Relaxed structures: Ba2P

In Ba2P, one Ba atom in 16 was replaced by Sr or Cs. All runs used one cell of 24 atoms, in which the atoms and the lattice relaxed.

Ba2P (Cmce), relaxed in PBEsol:
{"group": "Cmce", "cell": {"a": 4.57, "b": 7.854, "c": 16.017}, "sites": [["Ba", "8f", 0, 0.1657, 0.6064], ["P", "4a", 0, 0, 0]]}

Ba2P (Cmce), relaxed in r2SCAN:
{"group": "Cmce", "cell": {"a": 4.668, "b": 8.036, "c": 16.422}, "sites": [["Ba", "8f", 0, 0.1661, 0.6039], ["P", "4a", 0, 0, 0]]}

Ba2P (Cmce), relaxed in HSE06:
{"group": "Cmce", "cell": {"a": 4.661, "b": 8.027, "c": 16.383}, "sites": [["Ba", "8f", 0, 0.1662, 0.6035], ["P", "4a", 0, 0, 0]]}

Ba2P (Cmce), relaxed in HSE12:
{"group": "Cmce", "cell": {"a": 4.664, "b": 8.033, "c": 16.421}, "sites": [["Ba", "8f", 0, 0.1662, 0.6031], ["P", "4a", 0, 0, 0]]}

Sr substituting for Ba in Ba2P (Cmce), 1 in 16, relaxed in PBEsol:
24
Lattice="4.5591 7.8358 0.0367 -4.5591 7.8358 0.0367 4.5591 0.0731 15.9142" pbc="T T T"
Ba -0.003 2.612 1.685
Ba -2.28 6.532 1.679
Ba 2.28 6.532 1.705
Ba 0.003 10.448 1.722
Ba 2.28 2.659 6.278
Ba 0.002 6.584 6.304
Ba 4.557 6.584 6.304
Ba 2.28 10.492 6.324
P 4.558 3.951 7.993
P 2.28 7.873 8.026
P 6.839 7.874 8.012
P 4.56 11.787 8.03
Ba 2.28 5.239 9.698
Ba -0.012 9.165 9.743
Ba 4.571 9.165 9.743
Ba 2.28 13.08 9.741
Ba 4.571 5.294 14.193
Ba 2.28 9.221 14.215
Ba 4.548 13.13 14.23
Sr 6.839 9.22 14.389
P 4.546 0.08 15.875
P 2.28 3.984 15.893
P 4.572 7.916 15.912
P 2.28 11.825 15.948

Sr substituting for Ba in Ba2P (Cmce), 1 in 16, relaxed in HSE06 (doubtful: the cells may differ in a second way, such as a distortion that only some of them made, so their differences needn't come from the stated change):
24
Lattice="4.6405 7.9952 0.3134 -4.6405 7.9952 0.3134 4.6405 0.6347 16.3182" pbc="T T T"
Ba 0 2.569 1.78
Ba -2.32 6.568 1.911
Ba 2.32 6.567 1.935
Ba 0 10.564 2.093
Ba 2.32 3.085 6.57
Ba 0.005 7.086 6.735
Ba 4.636 7.086 6.735
Ba 2.32 11.073 6.893
P 2.32 0.354 8.167
P 0.003 4.344 8.326
P 4.637 4.344 8.326
P 2.32 8.344 8.499
Ba 2.32 5.601 10.082
Ba -0.011 9.61 10.247
Ba 4.652 9.61 10.247
Ba 2.32 13.607 10.376
Ba 4.647 5.994 14.799
Ba 2.32 10.004 14.959
Sr 6.961 9.988 15.144
Ba 4.634 13.989 15.112
P 4.654 8.606 16.599
P 2.32 12.597 16.772
P 6.961 12.582 16.757
P 4.627 16.601 16.912

Sr substituting for Ba in Ba2P (Cmce), 1 in 16, relaxed in HSE12 (doubtful: the cells may differ in a second way, such as a distortion that only some of them made, so their differences needn't come from the stated change):
24
Lattice="4.6434 8.0014 0.3075 -4.6434 8.0014 0.3075 4.6434 0.6226 16.3574" pbc="T T T"
Ba 0 2.564 1.777
Ba -2.322 6.568 1.904
Ba 2.322 6.566 1.927
Ba 0 10.566 2.084
Ba 2.322 3.087 6.591
Ba 0.004 7.09 6.751
Ba 4.639 7.09 6.751
Ba 2.322 11.083 6.907
P 2.322 0.354 8.186
P 0.003 4.349 8.343
P 4.64 4.349 8.343
P 2.322 8.352 8.51
Ba 2.322 5.61 10.093
Ba -0.01 9.62 10.256
Ba 4.654 9.62 10.256
Ba 2.322 13.62 10.383
Ba 4.65 5.976 14.838
Ba 2.322 9.99 14.993
Ba 4.637 13.977 15.146
Sr 6.965 9.976 15.183
P 4.658 8.593 16.631
P 2.322 12.585 16.803
P 6.965 12.571 16.789
P 4.629 16.594 16.939

Cs substituting for Ba in Ba2P (Cmce), 1 in 16, relaxed in PBEsol:
24
Lattice="4.5987 7.9119 0.0458 -4.5987 7.9119 0.0458 4.5987 0.0951 16.1893" pbc="T T T"
P 2.299 3.955 0.033
P -2.299 4.048 0.138
P -4.506 7.855 0.163
P -0.092 7.855 0.163
Ba -0.03 2.612 1.669
Ba 2.299 6.628 1.69
Ba 0.03 10.524 1.715
Ba -2.299 6.581 1.884
Ba 2.299 2.7 6.399
Ba -0.008 6.658 6.415
Ba 4.607 6.658 6.415
Ba 2.299 10.626 6.409
P -0.004 4.007 8.097
P 2.299 7.969 8.095
P 0.004 11.919 8.143
P 6.898 7.964 8.159
Ba 2.299 5.332 9.792
Ba 0.037 9.269 9.8
Ba 4.562 9.269 9.8
Ba 2.299 13.206 9.856
Cs 6.898 9.317 14.165
Ba 4.553 5.392 14.627
Ba 2.299 9.276 14.646
Ba 4.645 13.304 14.672

Cs substituting for Ba in Ba2P (Cmce), 1 in 16, relaxed in r2SCAN (doubtful: the cells may differ in a second way, such as a distortion that only some of them made, so their differences needn't come from the stated change):
24
Lattice="4.6953 8.0913 -0.2005 -4.6953 8.0913 -0.2005 4.6953 -0.409 16.6044" pbc="T T T"
P 2.348 4.067 -0.087
P -4.606 8.062 -0.087
P -0.089 8.062 -0.087
P -2.348 4.164 0.009
Ba 0.037 10.83 1.38
Ba 2.348 6.854 1.475
Ba -0.037 2.739 1.581
Ba -2.348 6.811 1.674
Ba 2.348 10.531 6.276
Ba -0.011 6.48 6.424
Ba 4.706 6.48 6.424
Ba 2.348 2.426 6.526
P 0.005 11.909 7.977
P 4.69 11.909 7.977
P 2.348 7.873 8.061
P 7.043 7.872 8.151
Ba 0.045 9.264 9.729
Ba 4.65 9.264 9.729
Ba 2.348 13.268 9.657
Ba 2.348 5.223 9.846
Cs 7.043 8.991 14.258
Ba 4.742 13.076 14.68
Ba 2.348 8.958 14.778
Ba 4.649 4.985 14.88

Cs substituting for Ba in Ba2P (Cmce), 1 in 16, relaxed in HSE06:
24
Lattice="4.6926 8.088 -0.0846 -4.6926 8.088 -0.0846 4.6926 -0.1719 16.6065" pbc="T T T"
P 2.346 4.057 -0.025
P -4.602 8.048 0.039
P -0.091 8.048 0.039
P -2.346 4.155 0.077
Ba 0.038 10.793 1.529
Ba -0.038 2.705 1.613
Ba 2.346 6.82 1.567
Ba -2.346 6.772 1.769
Ba 2.346 10.681 6.437
Ba -0.009 6.626 6.52
Ba 4.702 6.626 6.52
Ba 2.346 2.58 6.568
P 2.346 7.996 8.169
P 7.039 7.994 8.25
P 0.004 12.033 8.151
P 4.688 12.033 8.151
Ba 0.044 9.359 9.841
Ba 4.649 9.359 9.841
Ba 2.346 13.372 9.833
Ba 2.346 5.328 9.905
Cs 7.039 9.244 14.423
Ba 2.346 9.203 14.938
Ba 4.742 13.325 14.898
Ba 4.643 5.237 14.983

Cs substituting for Ba in Ba2P (Cmce), 1 in 16, relaxed in HSE12:
24
Lattice="4.696 8.0952 -0.0791 -4.696 8.0952 -0.0791 4.696 -0.1607 16.6492" pbc="T T T"
P 2.348 4.06 -0.02
P -4.606 8.055 0.043
P -0.089 8.055 0.043
P -2.348 4.156 0.079
Ba 0.038 10.8 1.534
Ba -0.038 2.705 1.613
Ba 2.348 6.825 1.569
Ba -2.348 6.776 1.769
Ba -0.011 6.64 6.549
Ba 4.707 6.64 6.549
Ba 2.348 10.698 6.465
Ba 2.348 2.588 6.594
P 2.348 8.01 8.194
P 0.004 12.05 8.18
P 4.692 12.05 8.18
P 7.044 8.009 8.282
Ba 2.348 5.34 9.924
Ba 0.047 9.373 9.864
Ba 4.649 9.373 9.864
Ba 2.348 13.387 9.859
Cs 7.044 9.265 14.481
Ba 4.647 5.253 15.034
Ba 2.348 9.224 14.992
Ba 4.745 13.348 14.955
